Crystal record: Ag2MnCoO4 (P-3m1)

This crystal was modelled from AgNiO2 (P63/mmc) by replacing Ni by Co, then making a 1 + 1 superlattice of Co and Mn (0001) planes.

Method
Quantum ESPRESSO relaxed the cell in PBEsol, with GBRV 1.5 ultrasoft PBEsol pseudopotentials, cutoffs of 50 Ry for the orbitals and 400 Ry for the density, and Gaussian smearing of 0.1 eV. That geometry also served for PBE+U (GPAW; U = 3.3 eV on Co 3d, U = 3.9 eV on Mn 3d). A copy was also relaxed with the machine-learned potential PET-OMat-S.

Computing times, on virtual CPUs of a shared server
Method | k-points | One run
PBEsol (Quantum ESPRESSO) | 14×14×3 | 2.4 min on 8 CPUs
PBE+U (GPAW) | 14×14×3 | not given
PET-OMat-S | n/a | under 1 s on 1 CPU
One run is the wall time to compute the 8-atom cell from scratch, at fixed geometry with those k-points, plus any analysis of its bands, orbitals and charges, which differs between methods.

A machine-learned potential finds that this structure, once disturbed, distorts and gains at least 7 meV per atom. The density of states is a broadened average over interpolated bands, and can be 20% or more from the value at the Fermi level itself. PBEsol often misses the gap of magnetic compounds like this one. The formation energy's elemental references include antiferromagnetic fcc Mn. The spins were started parallel, and another order may lie lower. A review of the runs doubts the band gap, spin moment per atom and density of states from PBE+U (GPAW), as the run may have ended in a false, metastable or unconverged electronic or spin state.

Structure
The crystal is trigonal (P-3m1). Its primitive cell in POSCAR format:
Ag2MnCoO4
1.0
2.836 0 0
-1.418 2.4561 0
0 0 12.5524
O Mn Co Ag
4 1 1 2
Direct
0.3333 0.6667 0.4185
0.6667 0.3333 0.9244
0.6667 0.3333 0.5815
0.3333 0.6667 0.0756
0 0 0.5
0 0 0
0.6667 0.3333 0.7542
0.3333 0.6667 0.2458

Properties
Property | PBEsol | PBE+U | PET-OMat-S
Formation energy (eV/atom) | −0.998 | n/a | n/a
Spin moment per atom (μB) | 0.28 | 0.97 | n/a
Volume per atom (Å³) | 10.93 | n/a | 11.98
Density of states within 0.4 eV of E_F (states/eV per atom) | 0.35 | 0.32 | n/a

It has no band gap in PBEsol.

Stability
At 0 K, PET-OMat-S finds it unstable, with imaginary vibration at the zone centre (down to 256i cm⁻¹).